Relaxed structures from a DFT study of Sb on Be's site in BeO (P63mc)

They can include metastable forms and reference structures, such as a clean host or a free molecule. Learned potentials proposed many of the starting structures, and made any amorphous part.

A periodic cell (Be111O112Sb, charge -2, atomic moments summing to 0.6 μB), relaxed in r2SCAN:
224
Lattice="-1.3454 11.6517 -4.3705 -9.4179 6.991 4.3705 9.4179 -2.3303 8.741" pbc="T T T"
O -1.342 8.548 -2.724
O -2.712 10.867 -2.697
O 0.024 10.858 -2.696
O -4.094 13.203 -2.637
Be -1.342 10.112 -2.186
Be -2.778 12.401 -2.036
O 0.038 3.589 -0.836
O -1.386 5.508 -0.518
O -2.698 7.791 -0.535
O 0.003 7.786 -0.529
O -4.05 10.079 -0.529
O -1.343 10.107 -0.519
O 1.367 10.079 -0.524
O -5.413 12.418 -0.514
O -6.71 14.732 -0.533
O -2.799 12.367 -0.401
Be -1.323 3.806 0.008
Be -2.697 6.234 0.005
Be -0.006 6.219 -0.005
Be -4.042 8.542 0.004
Be 1.36 8.542 0.004
Be -1.345 8.551 -0.001
Be -2.71 10.844 0.046
Be 0.027 10.846 0.042
Be -5.38 10.873 -0.001
Be -6.734 13.197 0.006
Be -4.078 13.202 0.05
Be -8.053 15.497 0.009
Be -5.381 15.534 0.003
Sb -0.097 1.625 0.305
O -6.671 8.588 1.555
O -8.009 10.905 1.554
O -5.356 10.887 1.647
O -1.342 13.2 1.637
O -4.039 3.892 1.653
O 1.345 3.918 1.682
O -1.367 3.95 1.735
O -5.386 6.22 1.657
O -2.706 6.241 1.662
O 0.004 6.232 1.661
O 2.708 6.231 1.663
O -1.337 8.546 1.653
O 1.357 8.546 1.657
O -4.025 8.551 1.652
O 4.051 8.556 1.656
O -2.681 10.856 1.683
O 0.005 10.854 1.682
O 2.688 10.88 1.653
O -9.417 13.198 1.656
O -6.719 13.214 1.655
O -4.05 13.22 1.685
O -8.067 15.514 1.665
O -5.386 15.543 1.651
Be -6.713 10.104 2.148
Be -2.693 3.115 2.214
Be 2.679 3.099 2.185
Be -4.038 5.444 2.19
Be 4.039 5.432 2.184
Be -1.359 5.477 2.203
Be 1.355 5.461 2.191
Be -5.384 7.776 2.205
Be -2.69 7.781 2.19
Be 0.009 7.775 2.186
Be 2.708 7.78 2.193
Be -4.031 10.097 2.196
Be -1.339 10.091 2.202
Be 1.356 10.099 2.199
Be 4.051 10.116 2.212
Be -8.062 12.43 2.195
Be -5.381 12.43 2.199
Be -2.682 12.433 2.17
Be -0.002 12.432 2.169
Be -9.419 14.755 2.191
Be -6.721 14.758 2.195
Be -4.048 14.767 2.196
Be -8.063 17.075 2.186
Be 1.406 0.742 2.298
Be -0.017 3.205 2.338
O -0.001 1.558 2.397
O -7.579 7.479 3.513
O 6.34 9.827 3.533
O 4.065 0.773 3.841
O 2.686 3.099 3.849
O 5.382 3.112 3.831
O -6.671 5.33 3.849
O -4.016 5.433 3.84
O 4.027 5.412 3.834
O 1.359 5.466 3.847
O 5.343 7.675 3.838
O -5.265 7.777 3.849
O -2.658 7.786 3.841
O 0.012 7.78 3.838
O 2.691 7.773 3.838
O -6.704 10.109 3.801
O -4.024 10.109 3.842
O -1.343 10.104 3.847
O 1.334 10.103 3.843
O 3.969 10.11 3.849
O -5.372 12.433 3.845
O -2.684 12.432 3.831
O 0.002 12.43 3.829
O -8.014 12.516 3.849
O -6.702 14.781 3.844
O -4.042 14.757 3.829
O -2.686 3.11 3.874
O -1.347 5.479 3.862
O 1.454 0.713 3.956
O 0.002 3.236 3.973
Be 0.003 1.55 4.251
Be -8.036 6.223 4.326
Be -6.733 8.512 4.332
Be 6.705 8.514 4.323
Be -8.059 10.915 4.329
Be 4.047 -0.778 4.376
Be 2.728 1.544 4.41
Be 5.389 1.559 4.361
Be -1.361 3.929 4.419
Be 1.367 3.921 4.414
Be 4.031 3.873 4.369
Be -5.374 6.212 4.357
Be -2.689 6.234 4.372
Be 0.008 6.23 4.375
Be 2.701 6.225 4.367
Be 5.372 6.181 4.371
Be -4.001 8.556 4.377
Be -1.328 8.554 4.37
Be 1.354 8.554 4.367
Be 4.046 8.562 4.358
Be -5.382 10.871 4.364
Be -2.69 10.884 4.367
Be 0.001 10.882 4.366
Be 2.687 10.881 4.375
Be -6.702 13.237 4.381
Be -4.03 13.203 4.368
Be -1.34 13.2 4.357
Be -5.367 15.551 4.377
O -2.679 15.471 5.924
O 2.708 1.562 6.048
O 5.368 1.572 6.004
O 1.369 3.899 6.048
O 4.042 3.885 6.017
O 6.725 3.891 6.018
O -5.375 6.213 6.022
O -2.691 6.224 6.02
O 0.006 6.221 6.022
O 2.7 6.218 6.015
O 5.383 6.201 6.022
O -1.335 8.547 6.016
O 1.348 8.548 6.014
O 4.038 8.545 6.017
O -4.018 8.555 6.025
O -5.386 10.872 6.02
O -2.692 10.873 6.016
O -0.002 10.873 6.013
O 2.671 10.878 6.026
O -4.035 13.191 6.015
O -1.342 13.179 6.008
O 1.348 13.193 6.019
O -1.363 3.904 6.053
O -6.701 8.534 6.05
Be 6.719 0.79 6.521
Be 0.003 3.095 6.522
Be -4.039 5.441 6.549
Be 4.045 5.432 6.548
Be -2.687 7.777 6.543
Be 0.008 7.772 6.55
Be 2.703 7.774 6.534
Be -1.345 10.104 6.545
Be 1.34 10.107 6.548
Be -1.339 14.745 6.514
Be 4.043 0.78 6.566
Be 2.707 3.108 6.562
Be 5.386 3.113 6.558
Be 8.07 3.099 6.582
Be 1.354 5.447 6.557
Be 6.733 5.44 6.556
Be -1.344 5.451 6.562
Be -5.364 7.768 6.553
Be 5.376 7.757 6.554
Be -4.038 10.101 6.552
Be 4.007 10.1 6.568
Be -2.688 12.424 6.551
Be 0.005 12.424 6.553
Be 2.694 12.427 6.556
Be -4.025 14.752 6.557
O 4.027 0.786 8.211
O 6.682 0.814 8.155
O 0.005 3.089 8.16
O 2.706 3.102 8.194
O 5.369 3.125 8.209
O -4.031 5.44 8.191
O -1.337 5.443 8.2
O 1.351 5.44 8.192
O 4.044 5.429 8.186
O -2.691 7.78 8.171
O 0.005 7.77 8.19
O 2.704 7.774 8.163
O -1.347 10.106 8.185
O 1.336 10.107 8.188
O -2.689 12.414 8.202
O 0.004 12.41 8.207
O -1.338 14.731 8.17
Be 2.692 1.555 8.742
Be 5.379 1.563 8.732
Be -1.334 3.859 8.693
Be 1.347 3.859 8.695
Be 4.032 3.888 8.748
Be -2.699 6.232 8.706
Be 0.01 6.216 8.742
Be 2.712 6.228 8.699
Be -1.357 8.557 8.703
Be 1.37 8.556 8.694
Be -2.687 10.874 8.741
Be -0.005 10.868 8.743
Be -1.338 13.203 8.729
Be 6.828 -0.744 8.75
O 1.337 3.818 10.293
O -2.725 6.251 10.309
O -1.387 8.569 10.306
O 0.01 6.215 10.392
Be -1.404 5.387 10.8
Be 1.436 5.386 10.818
Be 0.017 7.853 10.799
Be 2.685 3.107 10.942

A periodic cell (Be111O112Sb, atomic moments summing to 0.6 μB), relaxed in r2SCAN:
224
Lattice="-1.3454 11.6517 -4.3705 -9.4179 6.991 4.3705 9.4179 -2.3303 8.741" pbc="T T T"
O -1.344 8.55 -2.72
O -2.713 10.866 -2.689
O 0.026 10.865 -2.688
O -4.024 13.195 -2.716
Be -1.344 10.099 -2.171
Be -2.751 12.383 -2.021
O -0.005 3.572 -0.742
O -1.396 5.539 -0.531
O -2.699 7.798 -0.533
O 0.002 7.795 -0.531
O -4.046 10.094 -0.523
O -1.344 10.112 -0.516
O 1.357 10.093 -0.522
O -5.386 12.429 -0.532
O -6.707 14.743 -0.534
O -2.749 12.396 -0.418
Be -1.354 3.988 -0.031
Be 0.002 6.247 -0.006
Be -2.715 6.257 0.006
Be 1.357 8.548 0.006
Be -4.039 8.551 0.001
Be -1.345 8.556 0.005
Be -5.379 10.88 0.002
Be -6.725 13.202 0
Be -4.061 13.209 0.047
Be -8.05 15.5 0.006
Be -9.359 17.789 -0.007
Sb 0.009 1.377 0.111
Be -2.703 10.852 0.05
Be 0.015 10.851 0.051
O -6.676 8.57 1.592
O -8.03 10.903 1.593
O 2.674 10.883 1.649
O -6.714 13.217 1.648
O -5.376 15.541 1.649
O -4.026 3.883 1.652
O -1.332 3.89 1.656
O 1.336 3.888 1.657
O -5.377 6.215 1.658
O -2.693 6.225 1.66
O 0.004 6.223 1.654
O 2.701 6.223 1.662
O -1.338 8.547 1.657
O 1.351 8.546 1.658
O -4.018 8.552 1.65
O 4.039 8.552 1.657
O -5.366 10.887 1.652
O -2.688 10.865 1.684
O -0.002 10.863 1.684
O -9.418 13.209 1.653
O -4.043 13.217 1.68
O -1.344 13.207 1.668
O -8.063 15.525 1.659
O 0.001 1.549 2.187
Be -2.677 3.109 2.188
Be 2.68 3.106 2.189
Be -4.028 5.438 2.19
Be 1.351 5.449 2.187
Be 4.034 5.431 2.189
Be -1.343 5.452 2.188
Be -5.347 7.772 2.178
Be -2.679 7.774 2.191
Be 0.005 7.772 2.189
Be 2.693 7.772 2.193
Be -6.716 10.111 2.16
Be -4.033 10.1 2.199
Be -1.345 10.093 2.208
Be 1.341 10.097 2.2
Be 4.009 10.107 2.178
Be -5.381 12.435 2.198
Be -2.69 12.431 2.194
Be 0.001 12.43 2.195
Be -8.059 12.45 2.185
Be -9.415 14.763 2.189
Be -6.715 14.762 2.191
Be -4.041 14.766 2.2
Be -8.051 17.072 2.199
Be 0.001 3.169 2.314
Be 1.41 0.729 2.353
O -7.669 7.588 3.643
O 6.338 9.937 3.649
O 4.047 0.779 3.838
O -2.677 3.102 3.846
O 2.684 3.099 3.848
O 5.379 3.109 3.834
O -6.679 5.365 3.841
O -4.013 5.429 3.838
O -1.34 5.448 3.843
O 1.351 5.446 3.842
O 4.025 5.418 3.838
O 5.344 7.701 3.838
O -5.269 7.767 3.836
O -2.658 7.773 3.841
O 0.007 7.771 3.84
O 2.681 7.764 3.841
O -6.724 10.102 3.823
O -4.032 10.106 3.846
O 1.319 10.099 3.846
O 3.933 10.101 3.835
O -5.373 12.435 3.845
O -2.689 12.431 3.842
O 0.001 12.431 3.842
O -8.021 12.523 3.839
O -6.707 14.784 3.842
O -4.038 14.763 3.839
O 0.002 3.173 3.942
O -1.348 10.1 3.851
O 1.406 0.743 3.954
Be -6.587 8.541 4.346
Be 5.248 10.878 4.349
Be -8.067 10.972 4.341
Be -2.687 15.524 4.349
Be 4.039 -0.774 4.372
Be 0.001 1.557 4.38
Be 2.719 1.555 4.418
Be 5.384 1.561 4.366
Be -4.025 3.879 4.37
Be -1.353 3.907 4.411
Be 1.358 3.906 4.41
Be 4.032 3.876 4.372
Be -5.352 6.2 4.367
Be -2.677 6.22 4.371
Be 0.006 6.22 4.373
Be 2.691 6.213 4.371
Be 5.367 6.181 4.373
Be -1.329 8.548 4.376
Be 1.342 8.546 4.374
Be 4.018 8.536 4.366
Be 6.676 8.479 4.365
Be -3.983 8.553 4.377
Be -5.379 10.885 4.372
Be -2.691 10.881 4.375
Be -0.011 10.88 4.376
Be 2.643 10.882 4.378
Be -6.701 13.243 4.38
Be -4.032 13.207 4.374
Be -1.344 13.202 4.369
Be -5.373 15.55 4.374
O 6.682 -0.749 5.962
O 5.371 1.565 6.018
O -1.354 3.897 6.05
O 1.359 3.894 6.048
O 4.035 3.885 6.021
O 6.717 3.899 6.014
O -5.372 6.214 6.021
O -2.684 6.22 6.021
O 0.004 6.217 6.026
O 2.691 6.216 6.022
O 5.375 6.208 6.023
O -6.737 8.531 6.023
O -1.337 8.548 6.022
O 1.344 8.548 6.022
O 4.034 8.546 6.017
O -4.029 8.55 6.024
O -5.391 10.868 6.023
O -2.694 10.874 6.022
O -0.001 10.875 6.021
O 2.686 10.876 6.026
O -4.039 13.195 6.021
O -1.344 13.191 6.016
O 1.352 13.192 6.021
O -2.693 15.504 5.978
O 2.7 1.563 6.05
Be 6.72 0.793 6.53
Be -2.686 7.774 6.548
Be 2.691 7.772 6.546
Be -1.342 14.743 6.529
Be 4.037 0.783 6.566
Be 0.002 3.11 6.555
Be 2.7 3.113 6.571
Be 5.38 3.116 6.556
Be 8.06 3.13 6.555
Be -4.029 5.439 6.551
Be -1.341 5.448 6.566
Be 1.348 5.445 6.565
Be 4.036 5.434 6.553
Be 6.725 5.446 6.557
Be -5.366 7.764 6.558
Be 0.003 7.769 6.557
Be 5.364 7.753 6.567
Be -4.038 10.1 6.557
Be -1.346 10.103 6.552
Be 1.341 10.103 6.556
Be 4.025 10.095 6.559
Be -2.692 12.423 6.555
Be 0.003 12.423 6.558
Be 2.699 12.425 6.559
Be -4.043 14.742 6.554
O 4.032 0.783 8.213
O 6.725 0.787 8.194
O 0.002 3.102 8.195
O 2.698 3.108 8.209
O 5.373 3.117 8.21
O -4.036 5.443 8.195
O -1.341 5.447 8.218
O 1.345 5.447 8.217
O 4.042 5.435 8.198
O -2.696 7.78 8.182
O 0.002 7.769 8.209
O 2.701 7.777 8.183
O -1.346 10.108 8.193
O 1.346 10.105 8.197
O -2.692 12.42 8.205
O 0.006 12.417 8.21
O -1.344 14.729 8.181
Be 2.69 1.556 8.744
Be 5.379 1.566 8.74
Be 1.348 3.871 8.718
Be 4.034 3.888 8.745
Be -2.706 6.235 8.71
Be 2.712 6.23 8.709
Be -1.359 8.559 8.712
Be 1.362 8.556 8.714
Be -2.692 10.875 8.738
Be 0 10.87 8.74
Be -1.343 13.187 8.736
Be 0.003 6.223 8.751
O 1.355 3.849 10.347
O -1.386 8.576 10.331
O 0.004 6.215 10.45
Be -1.437 5.407 10.818
Be 1.445 5.402 10.814
Be 2.705 3.085 10.925
Be -0.001 7.884 10.852

A periodic cell (Be111O112Sb, charge +2, atomic moments summing to 0.8 μB), relaxed in r2SCAN:
224
Lattice="-1.3454 11.6517 -4.3705 -9.4179 6.991 4.3705 9.4179 -2.3303 8.741" pbc="T T T"
O -1.345 8.554 -2.722
O -2.694 10.884 -2.722
O 0.005 10.883 -2.723
O -4.03 13.199 -2.722
Be -1.345 10.09 -2.166
Be -2.778 12.379 -2.062
O 0 3.418 -0.641
O -1.371 5.503 -0.537
O -2.695 7.79 -0.535
O 0.001 7.789 -0.533
O -4.036 10.102 -0.532
O -1.345 10.109 -0.529
O 1.346 10.103 -0.533
O -5.378 12.426 -0.531
O -2.712 12.415 -0.475
O -6.709 14.744 -0.535
Sb 0.003 1.557 -0.044
Be -1.431 4.023 0.017
Be -2.712 6.258 0.004
Be 0.001 6.258 0.004
Be -4.034 8.553 0.001
Be -1.345 8.555 0.008
Be 1.35 8.554 0.007
Be -5.376 10.878 0.004
Be -2.694 10.859 0.038
Be 0.005 10.859 0.039
Be -6.72 13.203 0
Be -4.05 13.209 0.038
Be -1.345 13.204 0.043
Be -8.046 15.495 0.003
Be -5.372 15.531 0.006
Be -9.341 17.721 0.015
O -6.695 8.554 1.623
O -8.048 10.898 1.622
O -4.026 3.88 1.651
O -1.334 3.886 1.65
O 1.337 3.884 1.651
O -5.374 6.211 1.654
O -2.688 6.22 1.655
O 0.002 6.219 1.654
O 2.692 6.217 1.657
O -4.022 8.548 1.65
O -1.34 8.546 1.655
O 1.347 8.546 1.656
O 4.034 8.546 1.655
O -5.376 10.878 1.657
O -2.689 10.87 1.671
O -0.004 10.869 1.67
O 2.678 10.878 1.651
O -9.418 13.213 1.652
O -6.718 13.214 1.65
O -4.038 13.208 1.669
O -1.345 13.204 1.669
O -8.067 15.534 1.653
O -5.378 15.538 1.652
O 0 1.554 1.942
Be -2.696 3.112 2.207
Be 2.699 3.11 2.207
Be -4.025 5.437 2.19
Be 4.031 5.43 2.191
Be -1.346 5.468 2.202
Be 1.35 5.466 2.202
Be -5.341 7.763 2.173
Be -2.679 7.776 2.192
Be 0.003 7.777 2.193
Be 2.684 7.771 2.192
Be -6.71 10.108 2.162
Be -4.029 10.098 2.194
Be -1.345 10.095 2.205
Be 1.337 10.096 2.196
Be 4 10.096 2.174
Be -5.379 12.433 2.193
Be -2.691 12.426 2.202
Be 0.001 12.425 2.202
Be -8.058 12.465 2.173
Be -9.414 14.768 2.189
Be -6.716 14.764 2.189
Be -4.041 14.76 2.197
Be -8.048 17.073 2.199
Be 1.434 0.725 2.309
Be 0.001 3.209 2.311
O -7.802 7.611 3.728
O 6.465 9.947 3.732
O 4.039 0.779 3.839
O -2.679 3.102 3.844
O 2.682 3.099 3.845
O 5.378 3.107 3.839
O -6.683 5.382 3.833
O -4.016 5.429 3.838
O -1.339 5.438 3.843
O 1.343 5.436 3.844
O 4.023 5.419 3.839
O 5.342 7.713 3.833
O -5.311 7.76 3.833
O -2.668 7.766 3.842
O 0.002 7.763 3.843
O 2.677 7.759 3.841
O -6.742 10.09 3.839
O -4.036 10.097 3.844
O -1.349 10.095 3.849
O 1.327 10.094 3.844
O 3.971 10.091 3.834
O -5.383 12.428 3.844
O -2.691 12.427 3.847
O 0.001 12.427 3.846
O -8.045 12.493 3.834
O -6.718 14.778 3.839
O -4.041 14.757 3.84
O 1.368 0.764 3.895
O 0.002 3.133 3.899
Be -2.693 15.513 4.346
Be 4.034 -0.774 4.375
Be 2.708 1.556 4.408
Be 5.38 1.56 4.37
Be -1.355 3.899 4.41
Be 1.359 3.897 4.411
Be 4.033 3.876 4.377
Be -5.343 6.194 4.372
Be -2.679 6.216 4.378
Be 0.002 6.217 4.384
Be 2.686 6.209 4.378
Be 5.359 6.174 4.373
Be 6.655 8.401 4.386
Be -3.987 8.546 4.376
Be -1.333 8.544 4.38
Be 1.336 8.541 4.377
Be 4.003 8.525 4.371
Be -6.563 8.552 4.386
Be -5.357 10.887 4.378
Be -2.687 10.875 4.378
Be -0.01 10.873 4.377
Be 2.645 10.874 4.376
Be 5.222 10.885 4.387
Be -7.984 11.013 4.388
Be -6.703 13.246 4.378
Be -4.034 13.201 4.372
Be -1.345 13.196 4.372
Be 1.344 13.2 4.371
Be -5.38 15.545 4.371
O 6.699 -0.765 5.995
O 2.694 1.556 6.04
O 5.379 1.557 6.025
O -1.349 3.89 6.046
O 1.352 3.888 6.046
O 4.036 3.881 6.024
O 6.721 3.897 6.018
O -5.377 6.214 6.021
O -2.686 6.216 6.03
O 0.002 6.214 6.039
O 2.69 6.212 6.03
O 5.378 6.214 6.022
O -6.732 8.536 6.019
O -4.032 8.545 6.024
O -1.34 8.544 6.032
O 1.344 8.544 6.03
O 4.036 8.544 6.019
O -5.391 10.866 6.022
O -2.695 10.872 6.026
O -0.002 10.874 6.026
O 2.69 10.871 6.024
O -4.043 13.191 6.022
O -1.344 13.199 6.027
O 1.355 13.193 6.021
O -2.697 15.507 5.996
Be 6.713 0.789 6.533
Be 8.059 3.144 6.542
Be -4.059 14.729 6.543
Be -1.344 14.739 6.532
Be 4.033 0.777 6.563
Be 0.001 3.105 6.564
Be 2.698 3.106 6.567
Be 5.379 3.114 6.555
Be -4.029 5.434 6.555
Be -1.345 5.442 6.562
Be 1.348 5.44 6.562
Be 4.036 5.431 6.555
Be 6.722 5.445 6.557
Be -5.353 7.758 6.569
Be -2.685 7.771 6.553
Be 0.001 7.77 6.555
Be 2.688 7.766 6.551
Be 5.36 7.751 6.568
Be -4.033 10.097 6.561
Be -1.346 10.101 6.554
Be 1.339 10.1 6.555
Be 4.012 10.087 6.568
Be -2.693 12.421 6.555
Be 0.004 12.421 6.555
Be 2.696 12.419 6.558
O 4.039 0.775 8.213
O 6.743 0.771 8.209
O 0.001 3.101 8.206
O 2.699 3.104 8.211
O 5.384 3.111 8.21
O -4.039 5.442 8.202
O -1.34 5.443 8.232
O 1.344 5.442 8.233
O 4.043 5.436 8.203
O -2.695 7.774 8.199
O 0.002 7.765 8.23
O 2.7 7.772 8.198
O -1.346 10.105 8.204
O 1.347 10.104 8.204
O -2.693 12.428 8.208
O 0.003 12.428 8.21
O -1.343 14.775 8.209
Be 5.36 1.569 8.745
Be 1.35 3.86 8.716
Be 4.038 3.885 8.739
Be -2.712 6.228 8.715
Be 0.002 6.216 8.706
Be 2.716 6.225 8.714
Be -1.363 8.562 8.711
Be 1.367 8.56 8.712
Be -2.695 10.875 8.737
Be 0 10.874 8.736
Be -1.345 13.177 8.742
O 1.355 3.854 10.366
O -1.366 8.568 10.363
O 0.002 6.216 10.505
Be -1.438 5.385 10.785
Be 1.442 5.384 10.784
Be 0.001 7.879 10.784
Be 2.716 3.076 10.913

A periodic cell (Be111O112Sb, charge -5), relaxed in r2SCAN:
224
Lattice="-1.3454 11.6517 -4.3705 -9.4179 6.991 4.3705 9.4179 -2.3303 8.741" pbc="T T T"
O -1.341 8.538 -2.709
O -2.704 10.848 -2.683
O 0.033 10.833 -2.685
O -4.074 13.197 -2.69
Be -1.337 10.108 -2.174
Be -2.712 12.414 -2.122
O -0.06 4.041 -0.808
O -1.454 5.781 -0.541
O 0.023 7.841 -0.517
O -2.744 7.869 -0.518
O -4.071 10.095 -0.525
O -1.342 10.122 -0.51
O 1.382 10.092 -0.515
O -5.417 12.422 -0.523
O -6.703 14.711 -0.519
O -2.825 12.358 -0.411
Sb 0.056 1.603 -0.046
Be -0.01 6.2 -0.028
Be -2.737 6.306 0.021
Be -4.069 8.575 0.021
Be -1.347 8.563 0
Be 1.371 8.556 0.007
Be -5.387 10.883 0.003
Be -2.716 10.863 0.039
Be 0.03 10.868 0.034
Be -6.732 13.184 0.024
Be -4.067 13.196 0.04
Be -8.047 15.47 0.032
Be -5.375 15.527 0.004
Be -1.263 3.529 0.063
O -6.683 8.598 1.56
O -8.023 10.88 1.598
O -5.352 10.899 1.647
O -4.049 3.891 1.666
O -1.393 3.93 1.694
O 1.392 3.948 1.688
O -5.391 6.221 1.667
O 0.008 6.23 1.661
O 2.734 6.249 1.685
O -2.724 6.254 1.681
O -1.338 8.549 1.661
O -4.037 8.566 1.665
O 1.364 8.552 1.667
O 4.055 8.565 1.667
O -2.681 10.858 1.688
O 0.006 10.856 1.688
O 2.684 10.886 1.659
O -9.403 13.203 1.664
O -6.706 13.208 1.661
O -4.045 13.223 1.684
O -1.34 13.192 1.682
O -8.055 15.503 1.684
O -5.381 15.543 1.654
Be 0.004 3.049 1.931
Be 1.36 0.767 2.199
Be -2.688 3.104 2.203
Be 2.688 3.109 2.194
Be -4.047 5.45 2.202
Be 4.055 5.44 2.201
Be -1.354 5.454 2.162
Be 1.36 5.459 2.186
Be -2.701 7.789 2.199
Be 0.011 7.768 2.176
Be 2.719 7.787 2.204
Be -6.724 10.107 2.167
Be -4.035 10.104 2.205
Be -1.339 10.097 2.201
Be 1.354 10.105 2.202
Be 4.069 10.112 2.235
Be -5.376 12.436 2.209
Be -2.667 12.443 2.166
Be -0.013 12.442 2.166
Be -9.413 14.748 2.217
Be -6.714 14.748 2.211
Be -4.039 14.768 2.196
Be -8.057 17.075 2.192
Be -5.42 7.776 2.257
Be -8.08 12.404 2.262
O -0.007 1.543 2.458
O -7.379 7.361 3.486
O 6.08 9.73 3.503
O 4.085 0.777 3.849
O 5.388 3.105 3.842
O -4.008 5.42 3.846
O 4.025 5.389 3.848
O -1.346 5.472 3.84
O 1.362 5.47 3.848
O -2.631 7.792 3.845
O 0.013 7.782 3.835
O 2.679 7.77 3.844
O -6.643 10.154 3.798
O -2.677 12.436 3.846
O 0.005 12.431 3.847
O -4.033 14.765 3.834
O -2.691 3.1 3.858
O 2.7 3.096 3.858
O -6.639 5.263 3.874
O 5.303 7.61 3.86
O -5.183 7.773 3.865
O -3.999 10.123 3.854
O -1.339 10.111 3.854
O 1.304 10.108 3.851
O 3.864 10.114 3.865
O -5.337 12.453 3.857
O -7.939 12.624 3.862
O -6.671 14.816 3.857
O 1.48 0.709 3.951
O 0.008 3.227 4.014
Be 0.008 1.587 4.074
Be 5.382 10.848 4.337
Be 4.054 -0.769 4.382
Be 2.725 1.54 4.402
Be 5.402 1.556 4.376
Be -1.331 3.903 4.381
Be 1.346 3.9 4.388
Be 4.031 3.863 4.381
Be -5.387 6.224 4.355
Be -2.684 6.229 4.356
Be 0.007 6.218 4.356
Be 2.704 6.219 4.363
Be 5.374 6.164 4.389
Be -8.081 6.267 4.352
Be 4.061 8.546 4.354
Be -6.851 8.576 4.357
Be -3.977 8.565 4.389
Be -1.319 8.557 4.37
Be 1.354 8.554 4.367
Be 6.822 8.661 4.367
Be -8.119 10.828 4.357
Be -5.362 10.891 4.374
Be -2.682 10.895 4.377
Be -0.008 10.89 4.379
Be 2.638 10.896 4.395
Be -4.012 13.218 4.385
Be -1.336 13.216 4.354
Be -6.663 13.268 4.402
Be -5.349 15.567 4.39
O -2.675 15.466 5.929
O 5.365 1.573 6.021
O -1.372 3.9 6.038
O 1.382 3.898 6.043
O 4.039 3.885 6.029
O 6.712 3.893 6.018
O -5.37 6.215 6.029
O -2.693 6.232 6.004
O 0.006 6.22 6.004
O 2.708 6.225 6.009
O 5.377 6.194 6.037
O 4.038 8.549 6.021
O -4 8.564 6.04
O -1.327 8.553 6.014
O 1.352 8.553 6.011
O -5.362 10.882 6.033
O -2.679 10.874 6.03
O -0.001 10.871 6.031
O 2.663 10.882 6.044
O -4.022 13.196 6.028
O -1.337 13.173 6.012
O 1.344 13.194 6.032
O 2.709 1.564 6.054
O -6.675 8.548 6.061
Be 6.734 0.783 6.534
Be 0.004 3.086 6.495
Be -4.037 5.445 6.546
Be -1.355 5.437 6.529
Be 1.365 5.437 6.534
Be -2.678 7.779 6.548
Be 0.012 7.774 6.541
Be 2.704 7.777 6.54
Be -1.339 14.754 6.515
Be 4.041 0.785 6.575
Be 2.703 3.11 6.57
Be 5.397 3.119 6.57
Be 4.044 5.433 6.561
Be 6.729 5.431 6.578
Be -5.362 7.775 6.553
Be 5.382 7.758 6.552
Be -4.029 10.105 6.566
Be -1.34 10.102 6.569
Be 1.341 10.102 6.573
Be 4.024 10.102 6.561
Be -2.684 12.43 6.565
Be 0.007 12.429 6.571
Be 2.685 12.433 6.575
Be -4.006 14.785 6.619
Be 8.124 3.063 6.681
O -1.364 5.435 8.139
O 1.367 5.435 8.145
O 4.013 0.798 8.225
O 6.656 0.786 8.177
O 0.004 3.104 8.16
O 2.699 3.107 8.206
O 5.352 3.134 8.222
O -4.025 5.45 8.189
O 4.029 5.436 8.198
O -2.679 7.78 8.17
O 0.005 7.779 8.158
O 2.693 7.778 8.17
O -1.341 10.095 8.203
O 1.336 10.092 8.209
O -2.681 12.397 8.212
O 0.003 12.391 8.223
O -1.331 14.701 8.165
Be 5.385 1.572 8.748
Be -1.329 3.877 8.703
Be 1.339 3.876 8.705
Be -2.688 6.234 8.706
Be 0 6.201 8.651
Be 2.694 6.229 8.712
Be -1.339 8.539 8.745
Be 1.347 8.534 8.743
Be -1.341 13.199 8.743
Be 2.685 1.568 8.76
Be 4.02 3.895 8.764
Be -2.68 10.864 8.769
Be -0.003 10.855 8.775
O -0.015 6.137 10.179
O 1.333 3.815 10.296
O -2.74 6.261 10.296
O -1.398 8.544 10.329
Be -1.377 5.421 10.858
Be 1.369 5.435 10.874
Be 2.67 3.141 10.992
Be 0.006 7.75 11.033
